Crystal record: CaAgTeBr (R-3m)

CaAgTeBr was modelled from CaAgTeI (R-3m) by replacing I by Br.

How was it computed?
VASP relaxed the cell in HSE06+D3, with PBE PAW potentials (Ca_sv, Br, Ag, Te_GW), a 450 eV cutoff, Gaussian smearing of 0.02 eV, 25% exact exchange screened at 0.2 1/Å, and energies, forces and stresses corrected to twice the k-points along each axis by r2SCAN's change. A copy was also relaxed with r2SCAN+D3(BJ) (VASP) and the machine-learned potential PET-MAD-S 1.6+D3(BJ).

Computing times, on virtual CPUs of a shared Intel Xeon server
Method | k-points | One run
HSE06+D3 (VASP) | 4×4×4 | 12 min on 16 CPUs
r2SCAN+D3(BJ) (VASP) | 7×7×7 | 4.2 min on 2 CPUs
r2SCAN (VASP) | 7×7×7 | 8 min on 1 CPU
rMS-RPBEl (VASP) | 7×7×7 | 7.2 min on 1 CPU
B3PW91 (VASP) | 4×4×4 | 4.9 min on 16 CPUs
PET-MAD-S 1.6+D3(BJ) | n/a | under 1 s on 1 CPU
One run is the wall time to compute the 8-atom cell from scratch, at fixed geometry with those k-points, plus any analysis of its bands, orbitals and charges, which differs between methods. Semilocal runs correct the energies, forces and stresses of HSE06+D3 (VASP) for a coarse k-mesh, and a single run's time leaves them out.

Spin-orbit coupling is left out of the properties listed below, though the crystal holds Te. The formation energy's elemental references include the Br2 molecule. HSE06+D3 (VASP): In tests on layered crystals, this functional mostly had a layer's own lattice within 1%, but put the layers 2 to 3% too far apart. The HSE06+D3 k-mesh is coarse, which can put its gap about 0.05 eV off.

Where are the atoms?
Trigonal, R-3m (No. 166, hexagonal axes), with a = 4.490 Å, c = 40.818 Å
Ca 6c (0, 0, 0.4060)
Ag 6c (0, 0, 0.1867)
Te 6c (0, 0, 0.1169)
Br 6c (0, 0, 0.2951)

What is known of its stability?
At 0 K, PET-MAD-S 1.6+D3(BJ) finds no imaginary vibration in a supercell of 32 atoms.

What does the calculation predict?
Band gap (eV): HSE06+D3 gives 2.59, r2SCAN+D3(BJ) gives 2.24
Formation energy (eV/atom): r2SCAN+D3(BJ) gives −1.428, PET-MAD-S 1.6+D3(BJ) gives −1.442
Volume per atom (Å³): HSE06+D3 gives 29.69, r2SCAN+D3(BJ) gives 29.05, PET-MAD-S 1.6+D3(BJ) gives 28.92
Bulk modulus (GPa): PET-MAD-S 1.6+D3(BJ) gives 28
Harmonic-mean electron mass (m_e): HSE06+D3 gives 0.262, r2SCAN+D3(BJ) gives 0.293

In HSE06+D3 the gap is direct; the valence edge is mainly Te p.